Relaxed structures: V3Al

In V3Al, every V atom was replaced by Mn, Nb or Mo. Each began in the structure of V3Al, and the atoms and the lattice relaxed within its symmetry.

Mn3Al (Pm-3n), spin-polarized, relaxed in PBEsol (GPAW):
{"group": "Pm-3n", "cell": {"a": 4.471}, "sites": [["Al", "2a", 0, 0, 0], ["Mn", "6c", 0, 0.5, 0.25]]}

Mo3Al (Pm-3n), held on the lattice of V3Al, relaxed in PBEsol (GPAW):
{"group": "Pm-3n", "cell": {"a": 4.764}, "sites": [["Al", "2a", 0, 0, 0], ["Mo", "6c", 0, 0.5, 0.25]]}
